Relaxed structures: ZrSn2PtS8

In ZrSn2PtS8, one Sn atom in 4 was replaced by Ga, In or Bi. All runs used one cell of 24 atoms, in which the atoms and the lattice relaxed.

Ga substituting for Sn in ZrSn2PtS8 (C2/m), 1 in 4, relaxed in r2SCAN:
24
Lattice="-6.3953 3.7069 -0.135 -6.3683 -3.6599 -0.1001 -1.8886 -3.732 11.4431" pbc="T T T"
S -10.784 0.022 1.103
S -7.298 -1.897 1.231
S -7.314 1.911 1.204
S -4.143 0.002 1.319
Sn -5.255 -1.836 2.777
Zr -2.071 -0.006 2.827
Sn -5.269 1.847 2.759
S -6.367 -3.675 4.235
S -9.592 -1.876 4.215
S -3.212 -1.775 4.323
S -6.122 0.012 4.316
Pt -10.514 -3.647 5.592
S -8.582 -3.614 6.972
S -11.373 -1.88 6.967
S -5.062 -1.797 6.99
S -8.295 -0.029 7.022
Ga -9.397 -1.849 8.431
Sn -3.015 -1.872 8.549
Zr -6.213 -0.019 8.481
S -10.499 -3.668 9.84
S -7.421 -1.818 9.895
S -7.337 -5.608 10.007
S -3.817 -3.79 10.025
Pt -8.28 -0.05 11.27

Ga substituting for Sn in ZrSn2PtS8 (C2/m), 1 in 4, relaxed in PBEsol:
24
Lattice="-6.2861 3.6932 -0.231 -6.2545 -3.6382 -0.1883 -1.6847 -3.7251 11.2574" pbc="T T T"
S -10.553 0.026 0.877
S -7.149 -1.851 1.103
S -7.166 1.868 1.07
S -3.994 0 1.201
Sn -5.136 1.839 2.641
Sn -5.12 -1.827 2.662
Zr -1.993 -0.008 2.757
S -9.36 -1.83 4.024
S -6.246 -3.654 4.124
S -3.091 -1.803 4.222
S -5.973 0.013 4.217
Pt -10.247 -3.628 5.36
S -8.309 -3.593 6.709
S -11.069 -1.831 6.705
S -4.871 -1.828 6.811
S -8 -0.039 6.763
Ga -9.105 -1.843 8.176
Zr -5.978 -0.024 8.27
Sn -2.835 -1.871 8.385
S -10.211 -3.647 9.588
S -7.141 -1.855 9.646
S -7.053 -5.551 9.772
S -3.616 -3.787 9.873
Pt -7.964 -0.059 10.991

In substituting for Sn in ZrSn2PtS8 (C2/m), 1 in 4, relaxed in r2SCAN:
24
Lattice="-6.3956 3.7151 -0.0984 -6.4094 -3.7412 -0.149 -1.906 -3.6536 11.5065" pbc="T T T"
Pt -6.389 -3.713 -0.146
S -10.817 0.004 1.133
S -7.325 -1.938 1.223
S -7.311 1.958 1.256
S -4.161 0.011 1.35
Sn -5.28 -1.855 2.778
Sn -5.273 1.873 2.803
Zr -2.075 0.015 2.852
S -6.399 -3.721 4.205
S -9.645 -1.953 4.201
S -3.235 -1.772 4.332
S -6.139 0.001 4.324
Pt -4.171 0.003 5.701
S -8.615 -3.741 6.9
S -11.526 -1.962 6.875
S -5.097 -1.76 7.066
S -8.311 0.051 7.059
In -9.431 -1.825 8.482
Sn -3.028 -1.811 8.605
Zr -6.226 0.046 8.556
S -10.551 -3.7 9.904
S -7.369 -5.605 9.995
S -7.336 -1.687 10.089
S -3.851 -3.623 10.162

In substituting for Sn in ZrSn2PtS8 (C2/m), 1 in 4, relaxed in PBEsol:
24
Lattice="-6.2869 3.7108 -0.2195 -6.299 -3.7323 -0.2529 -1.6657 -3.6723 11.291" pbc="T T T"
Pt -6.277 -3.706 -0.248
S -10.588 -0.001 0.862
S -7.173 -1.899 1.078
S -7.156 1.916 1.088
S -4.002 0.006 1.219
Sn -5.138 -1.857 2.641
Sn -5.132 1.865 2.658
Zr -1.988 0.01 2.768
S -9.406 -1.919 3.975
S -6.273 -3.719 4.064
S -3.102 -1.814 4.205
S -5.974 -0.002 4.201
Pt -3.998 -0.007 5.531
S -8.325 -3.741 6.592
S -11.191 -1.923 6.567
S -7.979 0.047 6.758
S -4.881 -1.806 6.854
In -9.114 -1.837 8.177
Zr -5.964 0.029 8.304
Sn -2.821 -1.827 8.413
S -10.249 -3.722 9.596
S -7.06 -5.579 9.72
S -7.037 -1.751 9.788
S -3.615 -3.645 9.982

Bi substituting for Sn in ZrSn2PtS8 (C2/m), 1 in 4, relaxed in r2SCAN:
24
Lattice="-6.4013 3.6935 -0.0713 -6.4638 -3.8022 -0.1167 -1.9978 -3.6927 11.6362" pbc="T T T"
Pt -6.448 -3.753 -0.093
S -10.89 -0.074 1.212
S -7.385 -2 1.288
S -7.331 1.952 1.291
S -4.199 -0.019 1.412
Sn -5.332 -1.901 2.833
Zr -2.1 0 2.891
Sn -5.3 1.847 2.856
S -6.465 -3.783 4.254
S -9.734 -2.06 4.303
S -3.278 -1.802 4.377
S -6.175 -0.034 4.382
Pt -4.215 -0.049 5.759
S -8.684 -3.912 6.969
S -11.682 -2.083 6.976
S -8.354 0.031 7.15
S -5.151 -1.79 7.159
Bi -9.531 -1.901 8.615
Sn -3.099 -1.846 8.709
Zr -6.299 0.001 8.674
S -7.511 -5.704 10.143
S -10.709 -3.832 10.081
S -3.977 -3.583 10.333
S -7.38 -1.718 10.255

Bi substituting for Sn in ZrSn2PtS8 (C2/m), 1 in 4, relaxed in PBEsol:
24
Lattice="-6.3214 3.6712 -0.1268 -6.3841 -3.7802 -0.1697 -1.8728 -3.675 11.474" pbc="T T T"
Pt -6.37 -3.732 -0.145
S -10.73 -0.077 1.066
S -7.288 -1.966 1.201
S -7.231 1.914 1.203
S -4.096 -0.022 1.326
Sn -5.241 -1.891 2.752
Zr -2.049 -0.001 2.837
Sn -5.209 1.835 2.773
S -6.385 -3.76 4.178
S -9.572 -2.025 4.174
S -3.193 -1.816 4.302
S -6.072 -0.034 4.311
Pt -4.111 -0.05 5.649
S -8.497 -3.894 6.773
S -11.48 -2.048 6.784
S -5.027 -1.804 7.018
S -8.151 0.021 6.955
Bi -9.338 -1.893 8.426
Zr -6.146 -0.003 8.51
Sn -2.985 -1.838 8.574
S -10.524 -3.807 9.896
S -7.327 -5.653 9.96
S -7.195 -1.738 10.067
S -3.857 -3.563 10.205
